Relaxed structures: CdSn2S3

In CdSn2S3, a fraction x of the S atoms was replaced by Se. Every composition used one cell of 12 atoms with 6 of these sites, and the atoms and the lattice relaxed.

Cd2Sn4SeS5 (Amm2), relaxed in rev-vdW-DF2 (VASP):
{"group": "Amm2", "cell": {"a": 5.805, "b": 5.804, "c": 17.055}, "sites": [["Cd", "2a", 0, 0, 0.1258], ["Cd", "2b", 0.5, 0, 0.63], ["S", "2a", 0, 0, 0.2812], ["S", "2a", 0, 0, 0.6266], ["S", "2a", 0, 0, 0.9705], ["S", "2b", 0.5, 0, 0.1251], ["S", "2b", 0.5, 0, 0.7838], ["Se", "2b", 0.5, 0, 0.4683], ["Sn", "2a", 0, 0, 0.4658], ["Sn", "2a", 0, 0, 0.7872], ["Sn", "2b", 0.5, 0, 0.2841], ["Sn", "2b", 0.5, 0, 0.9651]]}

CdSn2Se2S (I4/mmm), relaxed in r2SCAN+rVV10 (VASP):
{"group": "I4/mmm", "cell": {"a": 4.179, "c": 17.227}, "sites": [["Cd", "2a", 0, 0, 0], ["S", "2b", 0, 0, 0.5], ["Se", "4e", 0, 0, 0.1569], ["Sn", "4e", 0, 0, 0.3436]]}

CdSn2Se2S (I4/mmm), relaxed in rev-vdW-DF2 (VASP):
{"group": "I4/mmm", "cell": {"a": 4.202, "c": 17.279}, "sites": [["Cd", "2a", 0, 0, 0], ["S", "2b", 0, 0, 0.5], ["Se", "4e", 0, 0, 0.1581], ["Sn", "4e", 0, 0, 0.3428]]}

Cd2Sn4Se5S (Cmmm), relaxed in rev-vdW-DF2 (VASP):
{"group": "Cmmm", "cell": {"a": 5.95, "b": 17.459, "c": 5.95}, "sites": [["Cd", "2a", 0, 0, 0], ["Cd", "2c", 0, 0.5, 0.5], ["S", "2d", 0, 0, 0.5], ["Se", "2b", 0, 0.5, 0], ["Se", "4i", 0, 0.1586, 0], ["Se", "4j", 0, 0.341, 0.5], ["Sn", "4i", 0, 0.3364, 0], ["Sn", "4j", 0, 0.1565, 0.5]]}

CdSn2Se3 (I4/mmm), relaxed in r2SCAN+rVV10 (VASP):
{"group": "I4/mmm", "cell": {"a": 4.191, "c": 17.538}, "sites": [["Cd", "2a", 0, 0, 0], ["Se", "2b", 0, 0, 0.5], ["Se", "4e", 0, 0, 0.159], ["Sn", "4e", 0, 0, 0.3376]]}

CdSn2Se3 (I4/mmm), relaxed in rev-vdW-DF2 (VASP):
{"group": "I4/mmm", "cell": {"a": 4.213, "c": 17.633}, "sites": [["Cd", "2b", 0, 0, 0.5], ["Se", "2a", 0, 0, 0], ["Se", "4e", 0, 0, 0.34], ["Sn", "4e", 0, 0, 0.1631]]}
